Relaxed structures: Y2ZnSnN4

In Y2ZnSnN4, a fraction x of the Sn atoms was replaced by Si. Every composition used one cell of 16 atoms with 2 of these sites, and the atoms and the lattice relaxed.

Y2ZnSiN4 (Pm), relaxed in PBEsol (VASP):
{"group": "Pm", "cell": {"a": 5.14, "b": 3.384, "c": 6.837, "beta": 92.19}, "sites": [["N", "1a", 0.3292, 0, 0.0069], ["N", "1a", 0.9332, 0, 0.2852], ["N", "1b", 0.3996, 0.5, 0.5071], ["N", "1b", 0.8833, 0.5, 0.9414], ["Si", "1a", 0.9949, 0, 0.0331], ["Y", "1a", 0.4952, 0, 0.3224], ["Y", "1b", 0.4547, 0.5, 0.8308], ["Zn", "1b", 0.0371, 0.5, 0.4065]]}
